Relaxed structures: Pt2Al

Biaxial strain was applied to Pt2Al in the (010) plane. Positive strain is tensile. The atoms and the rest of the lattice relaxed, so that the only stress is the imposed one.

Pt2Al (Pnma), -2.4% biaxial strain in the (010) plane, relaxed in r2SCAN (VASP):
{"group": "Pnma", "cell": {"a": 5.284, "b": 4.185, "c": 7.751}, "sites": [["Al", "4c", 0.1867, 0.25, 0.103], ["Pt", "4c", 0.0404, 0.25, 0.7907], ["Pt", "4c", 0.1625, 0.25, 0.4314]]}

Pt2Al (Pnma), -2.4% biaxial strain in the (010) plane, relaxed in PBEsol (VASP):
{"group": "Pnma", "cell": {"a": 5.257, "b": 4.172, "c": 7.726}, "sites": [["Al", "4c", 0.1858, 0.25, 0.1026], ["Pt", "4c", 0.0407, 0.25, 0.7885], ["Pt", "4c", 0.164, 0.25, 0.4316]]}

Pt2Al (Pnma), -1.2% biaxial strain in the (010) plane, relaxed in r2SCAN (VASP):
{"group": "Pnma", "cell": {"a": 5.349, "b": 4.129, "c": 7.846}, "sites": [["Al", "4c", 0.188, 0.25, 0.1032], ["Pt", "4c", 0.0427, 0.25, 0.7907], ["Pt", "4c", 0.1613, 0.25, 0.4314]]}

Pt2Al (Pnma), -1.2% biaxial strain in the (010) plane, relaxed in PBEsol (VASP):
{"group": "Pnma", "cell": {"a": 5.322, "b": 4.117, "c": 7.821}, "sites": [["Al", "4c", 0.1862, 0.25, 0.1027], ["Pt", "4c", 0.0436, 0.25, 0.7881], ["Pt", "4c", 0.1622, 0.25, 0.4313]]}

Pt2Al (Pnma), +1.2% biaxial strain in the (010) plane, relaxed in r2SCAN (VASP):
{"group": "Pnma", "cell": {"a": 5.479, "b": 4.022, "c": 8.037}, "sites": [["Al", "4c", 0.1903, 0.25, 0.1034], ["Pt", "4c", 0.0471, 0.25, 0.7904], ["Pt", "4c", 0.158, 0.25, 0.4308]]}

Pt2Al (Pnma), +1.2% biaxial strain in the (010) plane, relaxed in PBEsol (VASP):
{"group": "Pnma", "cell": {"a": 5.451, "b": 4.008, "c": 8.011}, "sites": [["Al", "4c", 0.186, 0.25, 0.1022], ["Pt", "4c", 0.0503, 0.25, 0.787], ["Pt", "4c", 0.1573, 0.25, 0.4301]]}

Pt2Al (Pnma), +2.4% biaxial strain in the (010) plane, relaxed in r2SCAN (VASP):
{"group": "Pnma", "cell": {"a": 5.544, "b": 3.968, "c": 8.132}, "sites": [["Al", "4c", 0.1911, 0.25, 0.1031], ["Pt", "4c", 0.0497, 0.25, 0.7903], ["Pt", "4c", 0.1558, 0.25, 0.43]]}

Pt2Al (Pnma), +2.4% biaxial strain in the (010) plane, relaxed in PBEsol (VASP):
{"group": "Pnma", "cell": {"a": 5.516, "b": 3.953, "c": 8.106}, "sites": [["Al", "4c", 0.1853, 0.25, 0.1015], ["Pt", "4c", 0.0542, 0.25, 0.7862], ["Pt", "4c", 0.1543, 0.25, 0.4292]]}

Pt2Al (Pnma), +2.4% biaxial strain in the (010) plane, other dimensions held, relaxed in r2SCAN (VASP):
{"group": "Pnma", "cell": {"a": 5.544, "b": 4.076, "c": 8.132}, "sites": [["Al", "4c", 0.1921, 0.25, 0.1033], ["Pt", "4c", 0.0463, 0.25, 0.7921], ["Pt", "4c", 0.157, 0.25, 0.4301]]}

Pt2Al (Pnma), +2.4% biaxial strain in the (010) plane, other dimensions held, relaxed in PBEsol (VASP):
{"group": "Pnma", "cell": {"a": 5.516, "b": 4.062, "c": 8.106}, "sites": [["Al", "4c", 0.1881, 0.25, 0.1024], ["Pt", "4c", 0.0495, 0.25, 0.7882], ["Pt", "4c", 0.1569, 0.25, 0.4299]]}
